Relaxed structures: Sb2Se2Te

In Sb2Se2Te, a fraction x of the Sb atoms was replaced by Bi. Every composition used one cell of 10 atoms with 4 of these sites, and the atoms and the lattice relaxed.

Sb2Se2Te (Cm), relaxed in r2SCAN+D3(BJ) (our DFT code):
{"group": "Cm", "cell": {"a": 7.124, "b": 4.111, "c": 10.141, "beta": 103.56}, "sites": [["Sb", "2a", 0.0016, 0, 0.0038], ["Sb", "2a", 0.2102, 0, 0.6326], ["Se", "2a", 0.1054, 0.5, 0.8158], ["Se", "2a", 0.3266, 0.5, 0.4802], ["Te", "2a", 0.3945, 0, 0.1826]]}

Sb2Se2Te (Cm), relaxed in rVV10 (our DFT code):
{"group": "Cm", "cell": {"a": 7.299, "b": 4.213, "c": 10.082, "beta": 103.97}, "sites": [["Sb", "2a", 0.0033, 0, 0.0097], ["Sb", "2a", 0.2088, 0, 0.6276], ["Se", "2a", 0.1052, 0.5, 0.8151], ["Se", "2a", 0.3236, 0.5, 0.4705], ["Te", "2a", 0.3974, 0, 0.192]]}

Sb2Se2Te (Cm), relaxed in vdW-DF3-opt1 (Quantum ESPRESSO):
{"group": "Cm", "cell": {"a": 7.151, "b": 4.126, "c": 9.888, "beta": 103.97}, "sites": [["Sb", "2a", 0.0031, 0, 0.009], ["Sb", "2a", 0.209, 0, 0.6281], ["Se", "2a", 0.1051, 0.5, 0.8149], ["Se", "2a", 0.3229, 0.5, 0.4687], ["Te", "2a", 0.3982, 0, 0.1942]]}

Sb2Se2Te (Cm), relaxed in r2SCAN+D4+SOC (our DFT code):
{"group": "Cm", "cell": {"a": 7.136, "b": 4.118, "c": 10.2, "beta": 103.5}, "sites": [["Sb", "2a", 0.0013, 0, 0.0031], ["Sb", "2a", 0.2105, 0, 0.6333], ["Se", "2a", 0.1054, 0.5, 0.8158], ["Se", "2a", 0.3271, 0.5, 0.4818], ["Te", "2a", 0.394, 0, 0.181]]}

Sb2Se2Te (Cm), relaxed in HSE06+D3(BJ) (our DFT code):
{"group": "Cm", "cell": {"a": 7.019, "b": 4.051, "c": 9.768, "beta": 103.86}, "sites": [["Sb", "2a", 0.0028, 0, 0.0088], ["Sb", "2a", 0.2093, 0, 0.6283], ["Se", "2a", 0.1051, 0.5, 0.8151], ["Se", "2a", 0.3234, 0.5, 0.4694], ["Te", "2a", 0.3976, 0, 0.1933]]}

Sb2Se2Te (Cm), relaxed in LDA (CP2K):
{"group": "Cm", "cell": {"a": 7.099, "b": 4.096, "c": 9.733, "beta": 104.1}, "sites": [["Sb", "2a", 0.0031, 0, 0.009], ["Sb", "2a", 0.209, 0, 0.628], ["Se", "2a", 0.1052, 0.5, 0.815], ["Se", "2a", 0.3222, 0.5, 0.4669], ["Te", "2a", 0.3988, 0, 0.196]]}

BiSb3Se4Te2 (Cm), relaxed in r2SCAN+D3(BJ) (our DFT code):
{"group": "Cm", "cell": {"a": 19.969, "b": 4.136, "c": 7.177, "beta": 96.88}, "sites": [["Bi", "2a", 0.4995, 0.5, 0.0009], ["Sb", "2a", 0.0054, 0.5, 0.4987], ["Sb", "2a", 0.313, 0.5, 0.6061], ["Sb", "2a", 0.3181, 0, 0.1051], ["Se", "2a", 0.2403, 0, 0.4148], ["Se", "2a", 0.2407, 0.5, 0.9127], ["Se", "2a", 0.4055, 0, 0.8025], ["Se", "2a", 0.4071, 0.5, 0.3026], ["Te", "2a", 0.0925, 0, 0.692], ["Te", "2a", 0.0929, 0.5, 0.2029]]}

BiSb3Se4Te2 (Cm), relaxed in rVV10 (our DFT code):
{"group": "Cm", "cell": {"a": 19.797, "b": 4.237, "c": 7.345, "beta": 97.12}, "sites": [["Bi", "2a", 0.4974, 0.5, 0.998], ["Sb", "2a", 0.185, 0.5, 0.8954], ["Sb", "2a", 0.1887, 0, 0.3951], ["Sb", "2a", 0.4922, 0, 0.4994], ["Se", "2a", 0.0933, 0, 0.6972], ["Se", "2a", 0.0944, 0.5, 0.1985], ["Se", "2a", 0.2643, 0.5, 0.5878], ["Se", "2a", 0.2645, 0, 0.0887], ["Te", "2a", 0.4024, 0, 0.7961], ["Te", "2a", 0.4029, 0.5, 0.3056]]}

BiSb3Se4Te2 (Cm), relaxed in HSE06+D3(BJ) (our DFT code):
{"group": "Cm", "cell": {"a": 19.207, "b": 4.076, "c": 7.067, "beta": 97.04}, "sites": [["Bi", "2a", 0.4976, 0.5, 0.998], ["Sb", "2a", 0.1847, 0.5, 0.8953], ["Sb", "2a", 0.1885, 0, 0.3954], ["Sb", "2a", 0.4927, 0, 0.4996], ["Se", "2a", 0.0933, 0, 0.6954], ["Se", "2a", 0.0949, 0.5, 0.2003], ["Se", "2a", 0.2648, 0.5, 0.5886], ["Se", "2a", 0.2648, 0, 0.088], ["Te", "2a", 0.4015, 0, 0.7952], ["Te", "2a", 0.4022, 0.5, 0.3059]]}

BiSbSe2Te (Cm), relaxed in rVV10 (our DFT code):
{"group": "Cm", "cell": {"a": 19.834, "b": 4.263, "c": 7.394, "beta": 97.12}, "sites": [["Bi", "2a", 0.187, 0, 0.396], ["Bi", "2a", 0.4952, 0.5, 0.9974], ["Sb", "2a", 0.1871, 0.5, 0.8932], ["Sb", "2a", 0.4937, 0, 0.4993], ["Se", "2a", 0.0922, 0, 0.6965], ["Se", "2a", 0.0926, 0.5, 0.1993], ["Se", "2a", 0.2652, 0, 0.0788], ["Se", "2a", 0.2657, 0.5, 0.5988], ["Te", "2a", 0.4031, 0, 0.7949], ["Te", "2a", 0.4033, 0.5, 0.3074]]}

BiSbSe2Te (Cm), relaxed in vdW-DF3-opt1 (Quantum ESPRESSO):
{"group": "Cm", "cell": {"a": 19.478, "b": 4.177, "c": 7.245, "beta": 97.09}, "sites": [["Bi", "2a", 0.1872, 0, 0.396], ["Bi", "2a", 0.4951, 0.5, 0.9976], ["Sb", "2a", 0.1863, 0.5, 0.8933], ["Sb", "2a", 0.4945, 0, 0.4995], ["Se", "2a", 0.0923, 0, 0.6961], ["Se", "2a", 0.0927, 0.5, 0.1995], ["Se", "2a", 0.2658, 0, 0.0782], ["Se", "2a", 0.2665, 0.5, 0.5996], ["Te", "2a", 0.4021, 0, 0.7942], ["Te", "2a", 0.4026, 0.5, 0.3077]]}

BiSbSe2Te (Cm), relaxed in r2SCAN+D4+SOC (our DFT code):
{"group": "Cm", "cell": {"a": 20.011, "b": 4.176, "c": 7.257, "beta": 96.86}, "sites": [["Bi", "2a", 0.1844, 0, 0.3954], ["Bi", "2a", 0.4959, 0.5, 0.9978], ["Sb", "2a", 0.1852, 0.5, 0.8908], ["Sb", "2a", 0.4982, 0, 0.5003], ["Se", "2a", 0.0919, 0, 0.6943], ["Se", "2a", 0.0923, 0.5, 0.2025], ["Se", "2a", 0.2604, 0, 0.0719], ["Se", "2a", 0.2616, 0.5, 0.6029], ["Te", "2a", 0.4069, 0, 0.7927], ["Te", "2a", 0.4084, 0.5, 0.313]]}

BiSbSe2Te (Cm), relaxed in HSE06+D3(BJ) (our DFT code):
{"group": "Cm", "cell": {"a": 19.254, "b": 4.105, "c": 7.126, "beta": 97.04}, "sites": [["Bi", "2a", 0.1869, 0, 0.3964], ["Bi", "2a", 0.4952, 0.5, 0.9974], ["Sb", "2a", 0.1868, 0.5, 0.8928], ["Sb", "2a", 0.4943, 0, 0.4996], ["Se", "2a", 0.0922, 0, 0.6955], ["Se", "2a", 0.0926, 0.5, 0.2002], ["Se", "2a", 0.2655, 0, 0.0766], ["Se", "2a", 0.2663, 0.5, 0.6011], ["Te", "2a", 0.4024, 0, 0.7937], ["Te", "2a", 0.4028, 0.5, 0.3083]]}

BiSbSe2Te (Cm), relaxed in LDA (CP2K):
{"group": "Cm", "cell": {"a": 19.147, "b": 4.147, "c": 7.192, "beta": 97.14}, "sites": [["Bi", "2a", 0.1873, 0, 0.396], ["Bi", "2a", 0.4944, 0.5, 0.9974], ["Sb", "2a", 0.1863, 0.5, 0.8939], ["Sb", "2a", 0.4949, 0, 0.4992], ["Se", "2a", 0.0924, 0, 0.6963], ["Se", "2a", 0.0927, 0.5, 0.1993], ["Se", "2a", 0.2668, 0, 0.0788], ["Se", "2a", 0.2676, 0.5, 0.5997], ["Te", "2a", 0.401, 0, 0.7937], ["Te", "2a", 0.4017, 0.5, 0.3074]]}

Bi3SbSe4Te2 (Cm), relaxed in rVV10 (our DFT code):
{"group": "Cm", "cell": {"a": 19.909, "b": 4.287, "c": 7.432, "beta": 97.17}, "sites": [["Bi", "2a", 0.1863, 0.5, 0.8962], ["Bi", "2a", 0.4931, 0, 0.498], ["Bi", "2a", 0.4956, 0.5, 0.9982], ["Sb", "2a", 0.189, 0, 0.3932], ["Se", "2a", 0.0932, 0, 0.6992], ["Se", "2a", 0.0937, 0.5, 0.1977], ["Se", "2a", 0.2646, 0.5, 0.5789], ["Se", "2a", 0.2655, 0, 0.0988], ["Te", "2a", 0.4017, 0, 0.8016], ["Te", "2a", 0.4022, 0.5, 0.2998]]}

Bi3SbSe4Te2 (Cm), relaxed in HSE06+D3(BJ) (our DFT code):
{"group": "Cm", "cell": {"a": 19.331, "b": 4.132, "c": 7.167, "beta": 97.09}, "sites": [["Bi", "2a", 0.1862, 0.5, 0.8966], ["Bi", "2a", 0.4931, 0, 0.4982], ["Bi", "2a", 0.4958, 0.5, 0.9984], ["Sb", "2a", 0.1888, 0, 0.393], ["Se", "2a", 0.0935, 0, 0.6986], ["Se", "2a", 0.0941, 0.5, 0.1982], ["Se", "2a", 0.265, 0.5, 0.5771], ["Se", "2a", 0.2661, 0, 0.1006], ["Te", "2a", 0.4008, 0, 0.8017], ["Te", "2a", 0.4014, 0.5, 0.2994]]}

Bi2Se2Te (Cm), relaxed in r2SCAN+D3(BJ) (our DFT code):
{"group": "Cm", "cell": {"a": 7.314, "b": 4.222, "c": 10.29, "beta": 103.7}, "sites": [["Bi", "2a", 0.0025, 0, 0.0074], ["Bi", "2a", 0.2095, 0, 0.629], ["Se", "2a", 0.1053, 0.5, 0.8155], ["Se", "2a", 0.3258, 0.5, 0.4771], ["Te", "2a", 0.3952, 0, 0.1858]]}

Bi2Se2Te (Cm), relaxed in rVV10 (our DFT code):
{"group": "Cm", "cell": {"a": 7.472, "b": 4.314, "c": 10.201, "beta": 104.11}, "sites": [["Bi", "2a", 0.2918, 0.5, 0.3754], ["Bi", "2a", 0.496, 0.5, 0.9875], ["Se", "2a", 0.1773, 0, 0.5327], ["Se", "2a", 0.3948, 0, 0.1849], ["Te", "2a", 0.1017, 0.5, 0.8045]]}

Bi2Se2Te (Cm), relaxed in vdW-DF3-opt1 (Quantum ESPRESSO):
{"group": "Cm", "cell": {"a": 7.324, "b": 4.228, "c": 10.024, "beta": 104.08}, "sites": [["Bi", "2a", 0.0039, 0, 0.0119], ["Bi", "2a", 0.2083, 0, 0.6251], ["Se", "2a", 0.1051, 0.5, 0.8149], ["Se", "2a", 0.3222, 0.5, 0.4659], ["Te", "2a", 0.3988, 0, 0.1971]]}

Bi2Se2Te (Cm), relaxed in HSE06+D3(BJ) (our DFT code):
{"group": "Cm", "cell": {"a": 7.209, "b": 4.163, "c": 9.906, "beta": 104.02}, "sites": [["Bi", "2a", 0.2917, 0.5, 0.3754], ["Bi", "2a", 0.4959, 0.5, 0.9875], ["Se", "2a", 0.178, 0, 0.5342], ["Se", "2a", 0.395, 0, 0.1851], ["Te", "2a", 0.1011, 0.5, 0.803]]}
